Relaxed structures: Si3C2Ge

In Si3C2Ge, every Si atom was replaced by Sn or Pb. Each began in the structure of Si3C2Ge, and the atoms and the lattice relaxed within its symmetry.

Sn3C2Ge (Cm), relaxed in r2SCAN (VASP):
{"group": "Cm", "cell": {"a": 13.985, "b": 3.79, "c": 9.298, "beta": 105.92}, "sites": [["C", "2a", 0.0983, 0, 0.5883], ["C", "2a", 0.2658, 0.5, 0.8805], ["C", "2a", 0.3181, 0.5, 0.5351], ["C", "2a", 0.4831, 0, 0.8304], ["Ge", "2a", 0.1605, 0, 0.1816], ["Ge", "2a", 0.4293, 0, 0.2417], ["Sn", "2a", 0.0466, 0.5, 0.0761], ["Sn", "2a", 0.1121, 0.5, 0.7237], ["Sn", "2a", 0.2255, 0, 0.477], ["Sn", "2a", 0.2758, 0, 0.0137], ["Sn", "2a", 0.3908, 0.5, 0.7744], ["Sn", "2a", 0.4441, 0.5, 0.4274]]}

Sn3C2Ge (Cm), relaxed in PBEsol (GPAW):
{"group": "Cm", "cell": {"a": 13.864, "b": 3.741, "c": 9.35, "beta": 105.93}, "sites": [["C", "2a", 0.098, 0, 0.5886], ["C", "2a", 0.2658, 0.5, 0.8791], ["C", "2a", 0.3178, 0.5, 0.5365], ["C", "2a", 0.4836, 0, 0.8297], ["Ge", "2a", 0.1628, 0, 0.1845], ["Ge", "2a", 0.4294, 0, 0.2404], ["Sn", "2a", 0.0459, 0.5, 0.0727], ["Sn", "2a", 0.112, 0.5, 0.7237], ["Sn", "2a", 0.225, 0, 0.4793], ["Sn", "2a", 0.275, 0, 0.0104], ["Sn", "2a", 0.3909, 0.5, 0.7741], ["Sn", "2a", 0.4439, 0.5, 0.4309]]}

Pb3C2Ge (Cm), unstable to distortion according to a learned potential, relaxed in r2SCAN (VASP):
{"group": "Cm", "cell": {"a": 14.601, "b": 3.952, "c": 9.788, "beta": 105.48}, "sites": [["C", "2a", 0.0971, 0, 0.5865], ["C", "2a", 0.2647, 0.5, 0.8804], ["C", "2a", 0.3202, 0.5, 0.5364], ["C", "2a", 0.4841, 0, 0.8337], ["Ge", "2a", 0.1605, 0, 0.1846], ["Ge", "2a", 0.4272, 0, 0.2373], ["Pb", "2a", 0.0473, 0.5, 0.0764], ["Pb", "2a", 0.1119, 0.5, 0.7226], ["Pb", "2a", 0.2266, 0, 0.478], ["Pb", "2a", 0.2738, 0, 0.0124], ["Pb", "2a", 0.3916, 0.5, 0.7754], ["Pb", "2a", 0.445, 0.5, 0.4262]]}

Pb3C2Ge (Cm), unstable to distortion according to a learned potential, relaxed in PBEsol (GPAW):
{"group": "Cm", "cell": {"a": 14.349, "b": 3.911, "c": 9.815, "beta": 105.5}, "sites": [["C", "2a", 0.0965, 0, 0.5869], ["C", "2a", 0.2643, 0.5, 0.8784], ["C", "2a", 0.3202, 0.5, 0.5383], ["C", "2a", 0.4847, 0, 0.8341], ["Ge", "2a", 0.1637, 0, 0.1893], ["Ge", "2a", 0.4263, 0, 0.2362], ["Pb", "2a", 0.0481, 0.5, 0.0743], ["Pb", "2a", 0.111, 0.5, 0.7215], ["Pb", "2a", 0.2265, 0, 0.4813], ["Pb", "2a", 0.2724, 0, 0.0078], ["Pb", "2a", 0.3922, 0.5, 0.7751], ["Pb", "2a", 0.4441, 0.5, 0.4268]]}
